Relaxed structures: BiAsO4

Films of BiAsO4 with (001) faces were cut to different thicknesses. Each has the bulk's composition, and bare surfaces. The in-plane lattice was held at the bulk's, and all atoms relaxed.

The (001) surface of BiAsO4 (I41/a), 5.8 Å film, relaxed in PBEsol (GPAW):
12
Lattice="5.1063 0 0 0 5.1063 0 0 0 17.7461" pbc="T T F"
O 3.35 1.21 6.553
O 1.757 3.896 6.553
As 2.553 0 7.425
Bi 0 2.553 7.514
O 1.269 0.792 8.378
O 3.838 4.315 8.378
O 3.838 1.761 9.368
O 1.269 3.345 9.368
Bi 0 0 10.232
As 2.553 2.553 10.321
O 1.757 1.343 11.193
O 3.35 3.763 11.193

The (001) surface of BiAsO4 (I41/a), 8.7 Å film, relaxed in PBEsol (GPAW):
18
Lattice="5.1063 0 0 0 5.1063 0 0 0 20.6578" pbc="T T F"
O 3.403 1.188 6.54
O 1.704 3.918 6.54
As 2.553 0 7.406
Bi 0 2.553 7.517
O 1.324 0.814 8.382
O 3.782 4.293 8.382
O 3.849 1.835 9.431
O 1.257 3.271 9.431
Bi 0 0 10.329
As 2.553 2.553 10.329
O 1.835 1.257 11.227
O 3.271 3.849 11.227
O 4.293 1.324 12.276
O 0.814 3.782 12.276
Bi 2.553 0 13.14
As 0 2.553 13.252
O 1.188 1.704 14.118
O 3.918 3.403 14.118

The (001) surface of BiAsO4 (I41/a), 11.6 Å film, relaxed in PBEsol (GPAW):
24
Lattice="5.1063 0 0 0 5.1063 0 0 0 23.5689" pbc="T T F"
O 3.4 1.185 6.537
O 1.707 3.921 6.537
As 2.553 0 7.408
Bi 0 2.553 7.507
O 1.323 0.818 8.384
O 3.783 4.288 8.384
O 3.855 1.816 9.407
O 1.251 3.291 9.407
Bi 0 0 10.324
As 2.553 2.553 10.293
O 1.841 1.292 11.221
O 3.265 3.814 11.221
O 4.395 1.292 12.348
O 0.712 3.814 12.348
Bi 2.553 0 13.245
As 0 2.553 13.276
O 1.302 1.816 14.162
O 3.805 3.291 14.162
O 3.876 0.818 15.185
O 1.23 4.288 15.185
Bi 2.553 2.553 16.062
As 0 0 16.161
O 0.846 1.185 17.032
O 4.26 3.921 17.032
